Relaxed structures: Si2N2O

Hydrostatic pressure was applied to Si2N2O. The atoms and the lattice relaxed at each pressure.

Si2N2O (Cmc21), relaxed in AM05 (SIESTA):
{"group": "Cmc2_1", "cell": {"a": 8.93, "b": 5.487, "c": 4.852}, "sites": [["N", "8b", 0.212, 0.1269, 0.8793], ["O", "4a", 0, 0.2282, 0.293], ["Si", "8b", 0.1748, 0.1534, 0.2279]]}

Si2N2O (Cmc21), at 1.5 GPa, relaxed in PBEsol (VASP):
{"group": "Cmc2_1", "cell": {"a": 8.902, "b": 5.493, "c": 4.849}, "sites": [["N", "8b", 0.2163, 0.1246, 0.8826], ["O", "4a", 0, 0.2174, 0.2847], ["Si", "8b", 0.1762, 0.152, 0.2287]]}

Si2N2O (Cmc21), at 1.5 GPa, relaxed in LDA (Quantum ESPRESSO):
{"group": "Cmc2_1", "cell": {"a": 8.836, "b": 5.456, "c": 4.817}, "sites": [["N", "8b", 0.216, 0.1246, 0.8823], ["O", "4a", 0, 0.2178, 0.2853], ["Si", "8b", 0.1761, 0.1522, 0.2286]]}

Si2N2O (Cmc21), at 1.5 GPa, relaxed in AM05 (SIESTA):
{"group": "Cmc2_1", "cell": {"a": 8.893, "b": 5.453, "c": 4.832}, "sites": [["N", "8b", 0.2094, 0.128, 0.8776], ["O", "4a", 0, 0.2351, 0.2966], ["Si", "8b", 0.1741, 0.1549, 0.2277]]}

Si2N2O (Cmc21), at 3 GPa, relaxed in PBEsol (VASP):
{"group": "Cmc2_1", "cell": {"a": 8.87, "b": 5.462, "c": 4.83}, "sites": [["N", "8b", 0.2137, 0.1255, 0.8809], ["O", "4a", 0, 0.2246, 0.2884], ["Si", "8b", 0.1754, 0.1534, 0.2285]]}

Si2N2O (Cmc21), at 3 GPa, relaxed in LDA (Quantum ESPRESSO):
{"group": "Cmc2_1", "cell": {"a": 8.805, "b": 5.424, "c": 4.798}, "sites": [["N", "8b", 0.2134, 0.1255, 0.8807], ["O", "4a", 0, 0.2253, 0.2891], ["Si", "8b", 0.1753, 0.1537, 0.2284]]}

Si2N2O (Cmc21), at 3 GPa, relaxed in AM05 (SIESTA):
{"group": "Cmc2_1", "cell": {"a": 8.853, "b": 5.418, "c": 4.812}, "sites": [["N", "8b", 0.2067, 0.1291, 0.876], ["O", "4a", 0, 0.2422, 0.3002], ["Si", "8b", 0.1733, 0.1563, 0.2276]]}

Si2N2O (Cmc21), at 6 GPa, relaxed in PBEsol (VASP):
{"group": "Cmc2_1", "cell": {"a": 8.8, "b": 5.392, "c": 4.791}, "sites": [["N", "8b", 0.208, 0.1276, 0.8776], ["O", "4a", 0, 0.2404, 0.2961], ["Si", "8b", 0.1738, 0.1567, 0.2281]]}

Si2N2O (Cmc21), at 6 GPa, relaxed in LDA (Quantum ESPRESSO):
{"group": "Cmc2_1", "cell": {"a": 8.733, "b": 5.354, "c": 4.76}, "sites": [["N", "8b", 0.2076, 0.1276, 0.8773], ["O", "4a", 0, 0.2415, 0.2968], ["Si", "8b", 0.1736, 0.1571, 0.2279]]}

Si2N2O (Cmc21), at 6 GPa, relaxed in AM05 (SIESTA):
{"group": "Cmc2_1", "cell": {"a": 8.771, "b": 5.339, "c": 4.774}, "sites": [["N", "8b", 0.2011, 0.1317, 0.8729], ["O", "4a", 0, 0.2571, 0.3065], ["Si", "8b", 0.1717, 0.1596, 0.2275]]}
